Orthorhombic Ta4Mo2Zn3Ga from first principles

Ta4Mo2Zn3Ga was built from Ta2MoGa2 (P4/mbm) by replacing 75% of the Ga by Zn in an ordered pattern.

r2SCAN: meta-GGA DFT (VASP), gave the structure
PBEsol: plane-wave DFT (GPAW), relaxed for itself
PET-OMAD-S: machine-learned potential, relaxed for itself
AM05: plane-wave DFT (VASP), at the r2SCAN geometry

Computing times, on virtual CPUs of a shared AMD EPYC server
Method | k-points | One run
r2SCAN (VASP) | 5×5×9 | not given
r2SCAN (GPAW) | 5×5×9 | 3.2 min on 8 CPUs
PBEsol (GPAW) | 5×5×9 | 4.1 min on 2 CPUs
AM05 (VASP) | 5×5×9 | not given
PET-OMAD-S | n/a | under 1 s on 1 CPU
One run is the wall time to compute the 10-atom cell from scratch, at fixed geometry with those k-points, plus any analysis of its bands, orbitals and charges, which differs between methods.

The density of states is a broadened average over interpolated bands, and can be 20% or more from the value at the Fermi level itself.

The crystal is orthorhombic (Amm2). Its primitive cell in fractional coordinates:
a, b, c = 6.756, 6.756, 3.454 Å; α, β, γ = 90°, 90°, 90.22°
Zn 0.3774 0.8761 0.5
Zn 0.6239 0.1226 0.5
Zn 0.8753 0.6247 0.5
Ga 0.1234 0.3766 0.5
Mo 0.0006 0 0.5
Mo 0.5 0.4994 0.5
Ta 0.1783 0.6803 0
Ta 0.8197 0.3217 0
Ta 0.3229 0.1771 0
Ta 0.6786 0.8214 0

At 0 K, PET-OMAD-S finds no imaginary vibration in a supercell of 20 atoms.

Method | Formation energy (eV/atom) | Volume per atom (Å³) | Bulk modulus (GPa) | Density of states within 0.4 eV of E_F (states/eV per atom)
r2SCAN | −0.039 | 15.77 | n/a | 0.41
PBEsol | −0.013 | 15.54 | n/a | 0.46
PET-OMAD-S | −0.011 | 15.40 | 199 | n/a
AM05 | n/a | n/a | n/a | 0.46

It has no band gap in r2SCAN, and the states at the Fermi level are mainly Ta d and Mo d.